Relaxed structures: BaFe2As2

Films of BaFe2As2 with (101) faces were cut to different thicknesses. Each has the bulk's composition, and bare surfaces. The in-plane lattice was held at the bulk's, and all atoms relaxed.

The (101) surface of BaFe2As2 (I4/mmm), 3.8 Å film, relaxed in PBE (VASP) (doubtful):
5
Lattice="3.9629 0 0 -1.9814 6.5973 0 0 0 15.6151" pbc="T T F"
As 0 5.306 6.259
Fe 1.981 4.627 7.274
Ba 0 1.19 7.808
Fe 0 4.349 8.341
As 1.981 3.671 9.356

The (101) surface of BaFe2As2 (I4/mmm), 7.6 Å film, relaxed in PBE (VASP) (doubtful):
10
Lattice="3.9629 0 0 -1.9814 6.5973 0 0 0 19.3957" pbc="T T F"
As 0 5.014 6.843
Ba 0 1.567 7.389
Fe 1.981 4.486 7.769
Fe 0 4.492 9.242
As 1.981 0.226 9.631
As 1.981 3.343 9.764
Fe 1.981 5.674 10.153
Fe 0 5.68 11.627
Ba 0 2.002 12.006
As 1.981 5.152 12.552

The (101) surface of BaFe2As2 (I4/mmm), 11.3 Å film, relaxed in PBE (VASP) (doubtful):
15
Lattice="3.9629 0 0 -1.9814 6.5973 0 0 0 23.1764" pbc="T T F"
As 0 5.262 6.477
Fe 1.981 4.303 7.056
Ba 0 1.109 7.647
Fe 0 4.771 8.761
As 1.981 3.58 9.195
As 0 6.531 10.263
Fe 1.981 5.382 10.654
Ba 0 2.379 11.588
Fe 0 5.974 12.523
As 1.981 4.825 12.914
As 1.981 1.178 13.981
Fe 1.981 6.586 14.416
Ba 0 3.649 15.53
Fe 1.981 0.456 16.121
As 1.981 6.095 16.7
